Relaxed structures: WMoSe4

One point defect at a time was put into WMoSe4: Mo vacancy; Mo-on-W antisite. The perfect cell has 24 atoms. Its lattice was held, and the atoms relaxed.

A neutral Mo-on-W antisite in WMoSe4 (P-6m2), 24-atom cell, relaxed in PBE+D3(BJ) (VASP):
{"group": "P-6m2", "cell": {"a": 6.559, "c": 12.757}, "sites": [["Mo", "1b", 0, 0, 0.5], ["Mo", "1c", "1/3", "2/3", 0], ["Mo", "3j", 0.3333, 0.1667, 0], ["Se", "2g", 0, 0, 0.1313], ["Se", "2h", "1/3", "2/3", 0.3681], ["Se", "6n", 0.3329, 0.1665, 0.3679], ["Se", "6n", 0.5, 0, 0.1313], ["W", "3k", 0.5005, 0.0011, 0.5]]}
